Relaxed structures: Ta2O5

Hydrostatic pressure was applied to Ta2O5. The atoms and the lattice relaxed at each pressure.

Ta2O5 (C2/m), at 3 GPa, relaxed in r2SCAN (our DFT code):
{"group": "C2/m", "cell": {"a": 7.11, "b": 7.556, "c": 3.783, "beta": 114.56}, "sites": [["O", "2a", 0, 0, 0], ["O", "4e", 0.25, 0.25, 0], ["O", "4i", 0.1188, 0.5, 0.3449], ["Ta", "4i", 0.2167, 0.5, 0.9032]]}

Ta2O5 (C2/m), at 3 GPa, relaxed in LDA (VASP):
{"group": "C2/m", "cell": {"a": 7.062, "b": 7.537, "c": 3.764, "beta": 114.52}, "sites": [["O", "2a", 0, 0, 0], ["O", "4e", 0.25, 0.25, 0], ["O", "4i", 0.1183, 0.5, 0.3439], ["Ta", "4i", 0.2157, 0.5, 0.9046]]}

Ta2O5 (C2/m), at 3 GPa, relaxed in MS2 (VASP):
{"group": "C2/m", "cell": {"a": 7.12, "b": 7.559, "c": 3.783, "beta": 114.44}, "sites": [["O", "2a", 0, 0, 0], ["O", "4e", 0.25, 0.25, 0], ["O", "4i", 0.1186, 0.5, 0.3444], ["Ta", "4i", 0.217, 0.5, 0.9025]]}

Ta2O5 (C2/m), at 6 GPa, relaxed in r2SCAN (our DFT code):
{"group": "C2/m", "cell": {"a": 7.085, "b": 7.538, "c": 3.764, "beta": 114.74}, "sites": [["O", "2a", 0, 0, 0], ["O", "4e", 0.25, 0.25, 0], ["O", "4i", 0.1187, 0.5, 0.3453], ["Ta", "4i", 0.2167, 0.5, 0.9057]]}

Ta2O5 (C2/m), at 6 GPa, relaxed in LDA (VASP):
{"group": "C2/m", "cell": {"a": 7.04, "b": 7.519, "c": 3.747, "beta": 114.72}, "sites": [["O", "2a", 0, 0, 0], ["O", "4e", 0.25, 0.25, 0], ["O", "4i", 0.1181, 0.5, 0.3441], ["Ta", "4i", 0.2157, 0.5, 0.9063]]}

Ta2O5 (C2/m), at 6 GPa, relaxed in MS2 (VASP):
{"group": "C2/m", "cell": {"a": 7.093, "b": 7.539, "c": 3.764, "beta": 114.62}, "sites": [["O", "2a", 0, 0, 0], ["O", "4e", 0.25, 0.25, 0], ["O", "4i", 0.1185, 0.5, 0.3447], ["Ta", "4i", 0.2168, 0.5, 0.9046]]}

Ta2O5 (C2/m), at 9 GPa, relaxed in r2SCAN (our DFT code):
{"group": "C2/m", "cell": {"a": 7.063, "b": 7.518, "c": 3.747, "beta": 114.95}, "sites": [["O", "2a", 0, 0, 0], ["O", "4e", 0.25, 0.25, 0], ["O", "4i", 0.1185, 0.5, 0.3451], ["Ta", "4i", 0.2167, 0.5, 0.9069]]}

Ta2O5 (C2/m), at 9 GPa, relaxed in PBEsol (our DFT code):
{"group": "C2/m", "cell": {"a": 7.049, "b": 7.517, "c": 3.746, "beta": 114.9}, "sites": [["O", "2a", 0, 0, 0], ["O", "4e", 0.25, 0.25, 0], ["O", "4i", 0.1185, 0.5, 0.3448], ["Ta", "4i", 0.2161, 0.5, 0.9069]]}

Ta2O5 (C2/m), at 9 GPa, relaxed in LDA (VASP):
{"group": "C2/m", "cell": {"a": 7.021, "b": 7.502, "c": 3.729, "beta": 114.97}, "sites": [["O", "2a", 0, 0, 0], ["O", "4e", 0.25, 0.25, 0], ["O", "4i", 0.1181, 0.5, 0.3445], ["Ta", "4i", 0.2158, 0.5, 0.9086]]}

Ta2O5 (C2/m), at 9 GPa, relaxed in MS2 (VASP):
{"group": "C2/m", "cell": {"a": 7.073, "b": 7.522, "c": 3.746, "beta": 114.79}, "sites": [["O", "2a", 0, 0, 0], ["O", "4e", 0.25, 0.25, 0], ["O", "4i", 0.1182, 0.5, 0.3443], ["Ta", "4i", 0.2169, 0.5, 0.9058]]}

Ta2O5 (C2/m), at 12 GPa, relaxed in r2SCAN (our DFT code):
{"group": "C2/m", "cell": {"a": 7.043, "b": 7.5, "c": 3.73, "beta": 115.18}, "sites": [["O", "2a", 0, 0, 0], ["O", "4e", 0.25, 0.25, 0], ["O", "4i", 0.1184, 0.5, 0.3454], ["Ta", "4i", 0.2168, 0.5, 0.9089]]}

Ta2O5 (C2/m), at 12 GPa, relaxed in LDA (VASP):
{"group": "C2/m", "cell": {"a": 7.004, "b": 7.487, "c": 3.713, "beta": 115.27}, "sites": [["O", "2a", 0, 0, 0], ["O", "4e", 0.25, 0.25, 0], ["O", "4i", 0.1179, 0.5, 0.3451], ["Ta", "4i", 0.216, 0.5, 0.9112]]}

Ta2O5 (C2/m), at 12 GPa, relaxed in MS2 (VASP):
{"group": "C2/m", "cell": {"a": 7.052, "b": 7.506, "c": 3.729, "beta": 115.07}, "sites": [["O", "2a", 0, 0, 0], ["O", "4e", 0.25, 0.25, 0], ["O", "4i", 0.1182, 0.5, 0.3452], ["Ta", "4i", 0.217, 0.5, 0.9089]]}
